Relaxed structures: Al3N2P

In Al3N2P, every P atom was replaced by As or Sb. Each began in the structure of Al3N2P, and the atoms and the lattice relaxed within its symmetry.

Al3N2P (P3m1), relaxed in PBEsol+D3(BJ) (Quantum ESPRESSO):
{"group": "P3m1", "cell": {"a": 3.302, "c": 16.478}, "sites": [["Al", "1a", 0, 0, 0.1789], ["Al", "1a", 0, 0, 0.4678], ["Al", "1a", 0, 0, 0.8244], ["Al", "1c", "2/3", "1/3", 0.0342], ["Al", "1c", "2/3", "1/3", 0.3235], ["Al", "1c", "2/3", "1/3", 0.6792], ["N", "1a", 0, 0, 0.2936], ["N", "1c", "2/3", "1/3", 0.1493], ["N", "1c", "2/3", "1/3", 0.4382], ["N", "1c", "2/3", "1/3", 0.794], ["P", "1a", 0, 0, 0.6105], ["P", "1a", 0, 0, 0.9665]]}

Al3N2P (P3m1), relaxed in vdW-DF3-opt2 (Quantum ESPRESSO):
{"group": "P3m1", "cell": {"a": 3.343, "c": 16.635}, "sites": [["Al", "1a", 0, 0, 0.1787], ["Al", "1a", 0, 0, 0.469], ["Al", "1a", 0, 0, 0.8247], ["Al", "1c", "2/3", "1/3", 0.0331], ["Al", "1c", "2/3", "1/3", 0.3239], ["Al", "1c", "2/3", "1/3", 0.6787], ["N", "1a", 0, 0, 0.2932], ["N", "1c", "2/3", "1/3", 0.1481], ["N", "1c", "2/3", "1/3", 0.4385], ["N", "1c", "2/3", "1/3", 0.7935], ["P", "1a", 0, 0, 0.6117], ["P", "1a", 0, 0, 0.9668]]}

Al3N2P (P3m1), relaxed in revTPSS (VASP):
{"group": "P3m1", "cell": {"a": 3.336, "c": 16.585}, "sites": [["Al", "1a", 0, 0, 0.1789], ["Al", "1a", 0, 0, 0.468], ["Al", "1a", 0, 0, 0.8245], ["Al", "1c", "2/3", "1/3", 0.0338], ["Al", "1c", "2/3", "1/3", 0.3235], ["Al", "1c", "2/3", "1/3", 0.679], ["N", "1a", 0, 0, 0.2934], ["N", "1c", "2/3", "1/3", 0.1489], ["N", "1c", "2/3", "1/3", 0.4381], ["N", "1c", "2/3", "1/3", 0.7938], ["P", "1a", 0, 0, 0.6112], ["P", "1a", 0, 0, 0.967]]}

Al3N2P (P3m1), relaxed in LDA (CP2K):
{"group": "P3m1", "cell": {"a": 3.301, "c": 16.412}, "sites": [["Al", "1a", 0, 0, 0.1788], ["Al", "1a", 0, 0, 0.4682], ["Al", "1a", 0, 0, 0.8245], ["Al", "1c", "2/3", "1/3", 0.0337], ["Al", "1c", "2/3", "1/3", 0.3236], ["Al", "1c", "2/3", "1/3", 0.6788], ["N", "1a", 0, 0, 0.2933], ["N", "1c", "2/3", "1/3", 0.1487], ["N", "1c", "2/3", "1/3", 0.4381], ["N", "1c", "2/3", "1/3", 0.7936], ["P", "1a", 0, 0, 0.6115], ["P", "1a", 0, 0, 0.9672]]}

Al3N2As (P3m1), relaxed in vdW-DF3-opt2 (Quantum ESPRESSO):
{"group": "P3m1", "cell": {"a": 3.375, "c": 17.039}, "sites": [["Al", "1a", 0, 0, 0.1818], ["Al", "1a", 0, 0, 0.4622], ["Al", "1a", 0, 0, 0.8221], ["Al", "1c", "2/3", "1/3", 0.041], ["Al", "1c", "2/3", "1/3", 0.3222], ["Al", "1c", "2/3", "1/3", 0.6812], ["As", "1a", 0, 0, 0.6076], ["As", "1a", 0, 0, 0.9675], ["N", "1a", 0, 0, 0.2937], ["N", "1c", "2/3", "1/3", 0.1531], ["N", "1c", "2/3", "1/3", 0.4343], ["N", "1c", "2/3", "1/3", 0.7933]]}

Al3N2As (P3m1), relaxed in revTPSS (VASP):
{"group": "P3m1", "cell": {"a": 3.358, "c": 16.996}, "sites": [["Al", "1a", 0, 0, 0.1818], ["Al", "1a", 0, 0, 0.4613], ["Al", "1a", 0, 0, 0.8223], ["Al", "1c", "2/3", "1/3", 0.0416], ["Al", "1c", "2/3", "1/3", 0.3218], ["Al", "1c", "2/3", "1/3", 0.6818], ["As", "1a", 0, 0, 0.6069], ["As", "1a", 0, 0, 0.9673], ["N", "1a", 0, 0, 0.2938], ["N", "1c", "2/3", "1/3", 0.1537], ["N", "1c", "2/3", "1/3", 0.4339], ["N", "1c", "2/3", "1/3", 0.7937]]}

Al3N2As (P3m1), relaxed in HSE06 (our DFT code):
{"group": "P3m1", "cell": {"a": 3.369, "c": 16.795}, "sites": [["Al", "1a", 0, 0, 0.1813], ["Al", "1a", 0, 0, 0.4617], ["Al", "1a", 0, 0, 0.8232], ["Al", "1c", "2/3", "1/3", 0.04], ["Al", "1c", "2/3", "1/3", 0.3216], ["Al", "1c", "2/3", "1/3", 0.681], ["As", "1a", 0, 0, 0.6082], ["As", "1a", 0, 0, 0.9686], ["N", "1a", 0, 0, 0.2936], ["N", "1c", "2/3", "1/3", 0.153], ["N", "1c", "2/3", "1/3", 0.4341], ["N", "1c", "2/3", "1/3", 0.7937]]}

Al3N2Sb (P3m1), unstable to distortion according to a learned potential, relaxed in r2SCAN (our DFT code):
{"group": "P3m1", "cell": {"a": 3.099, "c": 22.687}, "sites": [["Al", "1a", 0, 0, 0.2099], ["Al", "1a", 0, 0, 0.4304], ["Al", "1a", 0, 0, 0.8215], ["Al", "1c", "2/3", "1/3", 0.0991], ["Al", "1c", "2/3", "1/3", 0.3199], ["Al", "1c", "2/3", "1/3", 0.7104], ["N", "1a", 0, 0, 0.2934], ["N", "1c", "2/3", "1/3", 0.1838], ["N", "1c", "2/3", "1/3", 0.4035], ["N", "1c", "2/3", "1/3", 0.795], ["Sb", "1a", 0, 0, 0.5511], ["Sb", "1a", 0, 0, 0.9421]]}

Al3N2Sb (P3m1), unstable to distortion according to a learned potential, relaxed in PBEsol (our DFT code):
{"group": "P3m1", "cell": {"a": 3.097, "c": 21.821}, "sites": [["Al", "1a", 0, 0, 0.2054], ["Al", "1a", 0, 0, 0.4352], ["Al", "1a", 0, 0, 0.8217], ["Al", "1c", "2/3", "1/3", 0.0898], ["Al", "1c", "2/3", "1/3", 0.3199], ["Al", "1c", "2/3", "1/3", 0.706], ["N", "1a", 0, 0, 0.2926], ["N", "1c", "2/3", "1/3", 0.1783], ["N", "1c", "2/3", "1/3", 0.4072], ["N", "1c", "2/3", "1/3", 0.7945], ["Sb", "1a", 0, 0, 0.5612], ["Sb", "1a", 0, 0, 0.9483]]}

Al3N2Sb (P3m1), unstable to distortion according to a learned potential, relaxed in PBEsol+D3(BJ) (Quantum ESPRESSO):
{"group": "P3m1", "cell": {"a": 3.076, "c": 21.268}, "sites": [["Al", "1a", 0, 0, 0.2035], ["Al", "1a", 0, 0, 0.4382], ["Al", "1a", 0, 0, 0.8213], ["Al", "1c", "2/3", "1/3", 0.0853], ["Al", "1c", "2/3", "1/3", 0.3204], ["Al", "1c", "2/3", "1/3", 0.7031], ["N", "1a", 0, 0, 0.2926], ["N", "1c", "2/3", "1/3", 0.1758], ["N", "1c", "2/3", "1/3", 0.4096], ["N", "1c", "2/3", "1/3", 0.7935], ["Sb", "1a", 0, 0, 0.5665], ["Sb", "1a", 0, 0, 0.9502]]}

Al3N2Sb (P3m1), unstable to distortion according to a learned potential, relaxed in vdW-DF3-opt2 (Quantum ESPRESSO):
{"group": "P3m1", "cell": {"a": 3.115, "c": 22.243}, "sites": [["Al", "1a", 0, 0, 0.2076], ["Al", "1a", 0, 0, 0.4341], ["Al", "1a", 0, 0, 0.8209], ["Al", "1c", "2/3", "1/3", 0.0935], ["Al", "1c", "2/3", "1/3", 0.3205], ["Al", "1c", "2/3", "1/3", 0.7067], ["N", "1a", 0, 0, 0.2934], ["N", "1c", "2/3", "1/3", 0.1807], ["N", "1c", "2/3", "1/3", 0.4063], ["N", "1c", "2/3", "1/3", 0.7939], ["Sb", "1a", 0, 0, 0.5576], ["Sb", "1a", 0, 0, 0.9448]]}

Al3N2Sb (P3m1), unstable to distortion according to a learned potential, relaxed in revTPSS (VASP):
{"group": "P3m1", "cell": {"a": 3.099, "c": 21.774}, "sites": [["Al", "1a", 0, 0, 0.2049], ["Al", "1a", 0, 0, 0.4356], ["Al", "1a", 0, 0, 0.8219], ["Al", "1c", "2/3", "1/3", 0.0887], ["Al", "1c", "2/3", "1/3", 0.3198], ["Al", "1c", "2/3", "1/3", 0.7058], ["N", "1a", 0, 0, 0.2924], ["N", "1c", "2/3", "1/3", 0.1776], ["N", "1c", "2/3", "1/3", 0.4074], ["N", "1c", "2/3", "1/3", 0.7948], ["Sb", "1a", 0, 0, 0.562], ["Sb", "1a", 0, 0, 0.9491]]}

Al3N2Sb (P3m1), unstable to distortion according to a learned potential, relaxed in HSE06 (our DFT code):
{"group": "P3m1", "cell": {"a": 3.089, "c": 22.142}, "sites": [["Al", "1a", 0, 0, 0.2076], ["Al", "1a", 0, 0, 0.4333], ["Al", "1a", 0, 0, 0.8211], ["Al", "1c", "2/3", "1/3", 0.094], ["Al", "1c", "2/3", "1/3", 0.3202], ["Al", "1c", "2/3", "1/3", 0.7073], ["N", "1a", 0, 0, 0.2932], ["N", "1c", "2/3", "1/3", 0.1808], ["N", "1c", "2/3", "1/3", 0.4058], ["N", "1c", "2/3", "1/3", 0.7941], ["Sb", "1a", 0, 0, 0.5572], ["Sb", "1a", 0, 0, 0.9453]]}

Al3N2Sb (P3m1), unstable to distortion according to a learned potential, relaxed in LDA (CP2K):
{"group": "P3m1", "cell": {"a": 3.073, "c": 21.772}, "sites": [["Al", "1a", 0, 0, 0.2065], ["Al", "1a", 0, 0, 0.4344], ["Al", "1a", 0, 0, 0.8214], ["Al", "1c", "2/3", "1/3", 0.0917], ["Al", "1c", "2/3", "1/3", 0.3201], ["Al", "1c", "2/3", "1/3", 0.7064], ["N", "1a", 0, 0, 0.293], ["N", "1c", "2/3", "1/3", 0.1797], ["N", "1c", "2/3", "1/3", 0.4067], ["N", "1c", "2/3", "1/3", 0.7944], ["Sb", "1a", 0, 0, 0.5592], ["Sb", "1a", 0, 0, 0.9465]]}

Al3N2As (P3m1), held on the lattice of Al3N2P, relaxed in r2SCAN (our DFT code):
{"group": "P3m1", "cell": {"a": 3.336, "c": 16.514}, "sites": [["Al", "1a", 0, 0, 0.181], ["Al", "1a", 0, 0, 0.4611], ["Al", "1a", 0, 0, 0.823], ["Al", "1c", "2/3", "1/3", 0.04], ["Al", "1c", "2/3", "1/3", 0.3213], ["Al", "1c", "2/3", "1/3", 0.6808], ["As", "1a", 0, 0, 0.6074], ["As", "1a", 0, 0, 0.9681], ["N", "1a", 0, 0, 0.2944], ["N", "1c", "2/3", "1/3", 0.1539], ["N", "1c", "2/3", "1/3", 0.4347], ["N", "1c", "2/3", "1/3", 0.7943]]}

Al3N2As (P3m1), held on the lattice of Al3N2P, relaxed in PBEsol (our DFT code):
{"group": "P3m1", "cell": {"a": 3.328, "c": 16.571}, "sites": [["Al", "1a", 0, 0, 0.1818], ["Al", "1a", 0, 0, 0.4596], ["Al", "1a", 0, 0, 0.8215], ["Al", "1c", "2/3", "1/3", 0.0422], ["Al", "1c", "2/3", "1/3", 0.321], ["Al", "1c", "2/3", "1/3", 0.681], ["As", "1a", 0, 0, 0.6058], ["As", "1a", 0, 0, 0.9672], ["N", "1a", 0, 0, 0.2952], ["N", "1c", "2/3", "1/3", 0.1558], ["N", "1c", "2/3", "1/3", 0.4344], ["N", "1c", "2/3", "1/3", 0.7945]]}

Al3N2As (P3m1), held on the lattice of Al3N2P, relaxed in vdW-DF3-opt2 (Quantum ESPRESSO):
{"group": "P3m1", "cell": {"a": 3.343, "c": 16.634}, "sites": [["Al", "1a", 0, 0, 0.1816], ["Al", "1a", 0, 0, 0.4608], ["Al", "1a", 0, 0, 0.8215], ["Al", "1c", "2/3", "1/3", 0.0414], ["Al", "1c", "2/3", "1/3", 0.3215], ["Al", "1c", "2/3", "1/3", 0.6808], ["As", "1a", 0, 0, 0.6066], ["As", "1a", 0, 0, 0.9671], ["N", "1a", 0, 0, 0.2949], ["N", "1c", "2/3", "1/3", 0.1548], ["N", "1c", "2/3", "1/3", 0.4348], ["N", "1c", "2/3", "1/3", 0.7942]]}

Al3N2As (P3m1), held on the lattice of Al3N2P, relaxed in revTPSS (VASP):
{"group": "P3m1", "cell": {"a": 3.336, "c": 16.585}, "sites": [["Al", "1a", 0, 0, 0.1817], ["Al", "1a", 0, 0, 0.4598], ["Al", "1a", 0, 0, 0.8213], ["Al", "1c", "2/3", "1/3", 0.0422], ["Al", "1c", "2/3", "1/3", 0.3211], ["Al", "1c", "2/3", "1/3", 0.6811], ["As", "1a", 0, 0, 0.606], ["As", "1a", 0, 0, 0.967], ["N", "1a", 0, 0, 0.2951], ["N", "1c", "2/3", "1/3", 0.1557], ["N", "1c", "2/3", "1/3", 0.4345], ["N", "1c", "2/3", "1/3", 0.7945]]}

Al3N2As (P3m1), held on the lattice of Al3N2P, relaxed in HSE06 (our DFT code):
{"group": "P3m1", "cell": {"a": 3.332, "c": 16.485}, "sites": [["Al", "1a", 0, 0, 0.1812], ["Al", "1a", 0, 0, 0.4606], ["Al", "1a", 0, 0, 0.8228], ["Al", "1c", "2/3", "1/3", 0.0405], ["Al", "1c", "2/3", "1/3", 0.321], ["Al", "1c", "2/3", "1/3", 0.6809], ["As", "1a", 0, 0, 0.6072], ["As", "1a", 0, 0, 0.9682], ["N", "1a", 0, 0, 0.2945], ["N", "1c", "2/3", "1/3", 0.1543], ["N", "1c", "2/3", "1/3", 0.4344], ["N", "1c", "2/3", "1/3", 0.7945]]}
